Relaxed structures: Fe2InSi

In Fe2InSi, the spins of the Fe atoms were started parallel, alternating in sign from one plane of Fe to the next, or absent. Indices refer to the conventional cell of the ordered crystal (P4/mmm). The atoms, the lattice and the sizes of the moments relaxed in each state.

Fe2InSi (P4/mmm), spins ferromagnetic, unstable to distortion according to a learned potential, relaxed in PBEsol (VASP):
{"group": "P4/mmm", "cell": {"a": 2.817, "c": 6.37}, "sites": [["Fe", "2g", 0, 0, 0.2996], ["In", "1c", 0.5, 0.5, 0], ["Si", "1d", 0.5, 0.5, 0.5]]}

Fe2InSi (P4/mmm), spins ferromagnetic, unstable to distortion according to a learned potential, relaxed in r2SCAN (our DFT code) (doubtful):
{"group": "P4/mmm", "cell": {"a": 3.002, "c": 6.074}, "sites": [["Fe", "2g", 0, 0, 0.31], ["In", "1c", 0.5, 0.5, 0], ["Si", "1d", 0.5, 0.5, 0.5]]}

Fe2InSi (P4/mmm), spins ferromagnetic, unstable to distortion according to a learned potential, relaxed in TM (VASP):
{"group": "P4/mmm", "cell": {"a": 2.823, "c": 6.365}, "sites": [["Fe", "2g", 0, 0, 0.3005], ["In", "1c", 0.5, 0.5, 0], ["Si", "1d", 0.5, 0.5, 0.5]]}

Fe2InSi (started in P4/mmm), spins alternating (100) planes, relaxed in PBEsol (VASP):
{"group": "Pmmm", "cell": {"a": 2.814, "b": 2.837, "c": 6.297}, "sites": [["Fe", "2q", 0, 0, 0.2975], ["In", "1f", 0.5, 0.5, 0], ["Si", "1h", 0.5, 0.5, 0.5]]}

Fe2InSi (started in P4/mmm), spins alternating (100) planes, relaxed in r2SCAN (our DFT code):
{"group": "Pmmm", "cell": {"a": 2.784, "b": 2.856, "c": 6.678}, "sites": [["Fe", "2q", 0, 0, 0.2943], ["In", "1f", 0.5, 0.5, 0], ["Si", "1h", 0.5, 0.5, 0.5]]}

Fe2InSi (started in P4/mmm), spins alternating (100) planes, relaxed in TM (VASP):
{"group": "Pmmm", "cell": {"a": 2.77, "b": 2.842, "c": 6.463}, "sites": [["Fe", "2q", 0, 0, 0.2953], ["In", "1f", 0.5, 0.5, 0], ["Si", "1h", 0.5, 0.5, 0.5]]}

Fe2InSi (P4/mmm), spins alternating (110) planes, relaxed in PBEsol (VASP):
{"group": "P4/mmm", "cell": {"a": 2.829, "c": 6.241}, "sites": [["Fe", "2g", 0, 0, 0.2954], ["In", "1c", 0.5, 0.5, 0], ["Si", "1d", 0.5, 0.5, 0.5]]}

Fe2InSi (P4/mmm), spins alternating (110) planes, relaxed in r2SCAN (our DFT code):
{"group": "P4/mmm", "cell": {"a": 2.9, "c": 6.434}, "sites": [["Fe", "2g", 0, 0, 0.298], ["In", "1c", 0.5, 0.5, 0], ["Si", "1d", 0.5, 0.5, 0.5]]}

Fe2InSi (P4/mmm), spins alternating (110) planes, relaxed in TM (VASP):
{"group": "P4/mmm", "cell": {"a": 2.836, "c": 6.209}, "sites": [["Fe", "2g", 0, 0, 0.2942], ["In", "1c", 0.5, 0.5, 0], ["Si", "1d", 0.5, 0.5, 0.5]]}

Fe2InSi (P4/mmm), no spin, relaxed in PBEsol (VASP):
{"group": "P4/mmm", "cell": {"a": 2.829, "c": 6.244}, "sites": [["Fe", "2g", 0, 0, 0.2956], ["In", "1c", 0.5, 0.5, 0], ["Si", "1d", 0.5, 0.5, 0.5]]}

Fe2InSi (P4/mmm), no spin, relaxed in r2SCAN (our DFT code):
{"group": "P4/mmm", "cell": {"a": 2.836, "c": 6.24}, "sites": [["Fe", "2g", 0, 0, 0.2957], ["In", "1c", 0.5, 0.5, 0], ["Si", "1d", 0.5, 0.5, 0.5]]}

Fe2InSi (P4/mmm), no spin, relaxed in TM (VASP):
{"group": "P4/mmm", "cell": {"a": 2.836, "c": 6.213}, "sites": [["Fe", "2g", 0, 0, 0.2944], ["In", "1c", 0.5, 0.5, 0], ["Si", "1d", 0.5, 0.5, 0.5]]}
